Relaxed structures: BaPt2

In BaPt2, every Pt atom was replaced by Rh or Pd. Each began in the structure of BaPt2, and the atoms and the lattice relaxed within its symmetry.

BaPt2 (Fd-3m), relaxed in PBEsol (VASP):
{"group": "Fd-3m", "origin": 2, "cell": {"a": 7.892}, "sites": [["Ba", "8b", 0.125, 0.125, 0.625], ["Pt", "16c", 0, 0, 0]]}

BaPt2 (Fd-3m), relaxed in LDA (Quantum ESPRESSO):
{"group": "Fd-3m", "origin": 2, "cell": {"a": 7.841}, "sites": [["Ba", "8b", 0.125, 0.125, 0.625], ["Pt", "16c", 0, 0, 0]]}

BaPt2 (Fd-3m), relaxed in rev-vdW-DF2 (CP2K):
{"group": "Fd-3m", "origin": 2, "cell": {"a": 8.042}, "sites": [["Ba", "8b", 0.125, 0.125, 0.625], ["Pt", "16c", 0, 0, 0]]}

BaRh2 (Fd-3m), spin-polarized, relaxed in PBEsol (VASP):
{"group": "Fd-3m", "origin": 2, "cell": {"a": 7.762}, "sites": [["Ba", "8b", 0.125, 0.125, 0.625], ["Rh", "16c", 0, 0, 0]]}

BaRh2 (Fd-3m), spin-polarized, relaxed in LDA (Quantum ESPRESSO):
{"group": "Fd-3m", "origin": 2, "cell": {"a": 7.716}, "sites": [["Ba", "8b", 0.125, 0.125, 0.625], ["Rh", "16c", 0, 0, 0]]}

BaPd2 (Fd-3m), relaxed in PBEsol (VASP):
{"group": "Fd-3m", "origin": 2, "cell": {"a": 7.899}, "sites": [["Ba", "8b", 0.125, 0.125, 0.625], ["Pd", "16c", 0, 0, 0]]}

BaPd2 (Fd-3m), relaxed in LDA (Quantum ESPRESSO):
{"group": "Fd-3m", "origin": 2, "cell": {"a": 7.833}, "sites": [["Ba", "8b", 0.125, 0.125, 0.625], ["Pd", "16c", 0, 0, 0]]}

BaPd2 (Fd-3m), relaxed in rev-vdW-DF2 (CP2K):
{"group": "Fd-3m", "origin": 2, "cell": {"a": 8.078}, "sites": [["Ba", "8b", 0.125, 0.125, 0.625], ["Pd", "16c", 0, 0, 0]]}

BaRh2 (Fd-3m), held on the lattice of BaPt2, relaxed in PBEsol (VASP):
{"group": "Fd-3m", "origin": 2, "cell": {"a": 7.892}, "sites": [["Ba", "8b", 0.125, 0.125, 0.625], ["Rh", "16c", 0, 0, 0]]}

BaRh2 (Fd-3m), held on the lattice of BaPt2, relaxed in LDA (Quantum ESPRESSO):
{"group": "Fd-3m", "origin": 2, "cell": {"a": 7.841}, "sites": [["Ba", "8b", 0.125, 0.125, 0.625], ["Rh", "16c", 0, 0, 0]]}
